Relaxed structures: TaMnIrAl

In TaMnIrAl, every Ir atom was replaced by Co, Ni, Ru or Pt. Each began in the structure of TaMnIrAl, and the atoms and the lattice relaxed within its symmetry.

TaMnCoAl (F-43m), relaxed in LDA (GPAW):
{"group": "F-43m", "cell": {"a": 5.83}, "sites": [["Al", "4b", 0, 0, 0.5], ["Co", "4c", 0.25, 0.25, 0.25], ["Mn", "4d", 0.25, 0.25, 0.75], ["Ta", "4a", 0, 0, 0]]}

TaMnNiAl (F-43m), relaxed in LDA (GPAW):
{"group": "F-43m", "cell": {"a": 5.868}, "sites": [["Al", "4b", 0, 0, 0.5], ["Mn", "4d", 0.25, 0.25, 0.75], ["Ni", "4c", 0.25, 0.25, 0.25], ["Ta", "4a", 0, 0, 0]]}

TaMnNiAl (F-43m), held on the lattice of TaMnIrAl, spin-polarized, relaxed in LDA (GPAW):
{"group": "F-43m", "cell": {"a": 6.01}, "sites": [["Al", "4b", 0, 0, 0.5], ["Mn", "4d", 0.25, 0.25, 0.75], ["Ni", "4c", 0.25, 0.25, 0.25], ["Ta", "4a", 0, 0, 0]]}
